Relaxed structures: La2YSnN

In La2YSnN, one Y atom in 6 was replaced by Sc or Zr. All runs used one cell of 30 atoms, in which the atoms and the lattice relaxed.

La2YSnN (P2/m), relaxed in r2SCAN (VASP):
{"group": "P2/m", "cell": {"a": 4.825, "b": 5.114, "c": 5.113, "beta": 90.07}, "sites": [["La", "1e", 0.5, 0.5, 0], ["La", "1g", 0.5, 0, 0.5], ["N", "1d", 0.5, 0, 0], ["Sn", "1f", 0, 0.5, 0.5], ["Y", "1a", 0, 0, 0]]}

La2YSnN (P2/m), relaxed in PBEsol (VASP):
{"group": "P2/m", "cell": {"a": 4.775, "b": 5.046, "c": 5.045, "beta": 90.08}, "sites": [["La", "1e", 0.5, 0.5, 0], ["La", "1g", 0.5, 0, 0.5], ["N", "1d", 0.5, 0, 0], ["Sn", "1f", 0, 0.5, 0.5], ["Y", "1a", 0, 0, 0]]}

Sc substituting for Y in La2YSnN (P2/m), 1 in 6, relaxed in r2SCAN (VASP):
{"group": "C2/m", "cell": {"a": 13.995, "b": 10.273, "c": 10.799, "beta": 104.46}, "sites": [["La", "4f", 0.25, 0.25, 0.5], ["La", "4i", 0.0883, 0.5, 0.328], ["La", "4i", 0.0896, 0, 0.3242], ["La", "4i", 0.2476, 0, 0.0042], ["La", "8j", 0.0807, 0.2489, 0.8382], ["N", "4i", 0.077, 0, 0.843], ["N", "4i", 0.0825, 0.5, 0.8324], ["N", "4i", 0.2489, 0, 0.501], ["Sc", "2a", 0, 0, 0], ["Sn", "4h", 0, 0.2477, 0.5], ["Sn", "8j", 0.1705, 0.2533, 0.1678], ["Y", "2b", 0, 0.5, 0], ["Y", "4i", 0.1553, 0.5, 0.6573], ["Y", "4i", 0.1568, 0, 0.6616]]}

Sc substituting for Y in La2YSnN (P2/m), 1 in 6, relaxed in PBEsol (VASP):
{"group": "C2/m", "cell": {"a": 13.83, "b": 10.123, "c": 10.689, "beta": 104.73}, "sites": [["La", "4f", 0.25, 0.25, 0.5], ["La", "4i", 0.0864, 0.5, 0.3299], ["La", "4i", 0.0873, 0, 0.3271], ["La", "4i", 0.248, 0, 0.0035], ["La", "8j", 0.0811, 0.2492, 0.8372], ["N", "4i", 0.0774, 0, 0.8437], ["N", "4i", 0.0831, 0.5, 0.8327], ["N", "4i", 0.2487, 0, 0.5015], ["Sc", "2a", 0, 0, 0], ["Sn", "4h", 0, 0.2481, 0.5], ["Sn", "8j", 0.1696, 0.2522, 0.1675], ["Y", "2b", 0, 0.5, 0], ["Y", "4i", 0.1588, 0.5, 0.6597], ["Y", "4i", 0.1597, 0, 0.6643]]}

Zr substituting for Y in La2YSnN (P2/m), 1 in 6, relaxed in r2SCAN (VASP):
{"group": "C2/m", "cell": {"a": 13.993, "b": 10.294, "c": 10.78, "beta": 104.13}, "sites": [["La", "4f", 0.25, 0.25, 0.5], ["La", "4i", 0.0907, 0.5, 0.3263], ["La", "4i", 0.0921, 0, 0.3209], ["La", "4i", 0.2472, 0, 0.0045], ["La", "8j", 0.0798, 0.2489, 0.84], ["N", "4i", 0.0769, 0, 0.8405], ["N", "4i", 0.0807, 0.5, 0.8309], ["N", "4i", 0.25, 0, 0.501], ["Sn", "4h", 0, 0.2478, 0.5], ["Sn", "8j", 0.1716, 0.2537, 0.168], ["Y", "2b", 0, 0.5, 0], ["Y", "4i", 0.1528, 0, 0.6589], ["Y", "4i", 0.1528, 0.5, 0.6569], ["Zr", "2a", 0, 0, 0]]}

Zr substituting for Y in La2YSnN (P2/m), 1 in 6, relaxed in PBEsol (VASP):
{"group": "C2/m", "cell": {"a": 13.827, "b": 10.137, "c": 10.676, "beta": 104.53}, "sites": [["La", "4f", 0.25, 0.25, 0.5], ["La", "4i", 0.0878, 0.5, 0.329], ["La", "4i", 0.0889, 0, 0.3248], ["La", "4i", 0.2477, 0, 0.0034], ["La", "8j", 0.0805, 0.2493, 0.8384], ["N", "4i", 0.0782, 0, 0.8406], ["N", "4i", 0.0819, 0.5, 0.8318], ["N", "4i", 0.2495, 0, 0.5015], ["Sn", "4h", 0, 0.2483, 0.5], ["Sn", "8j", 0.1697, 0.2514, 0.1671], ["Y", "2b", 0, 0.5, 0], ["Y", "4i", 0.1568, 0, 0.6623], ["Y", "4i", 0.1578, 0.5, 0.6602], ["Zr", "2a", 0, 0, 0]]}
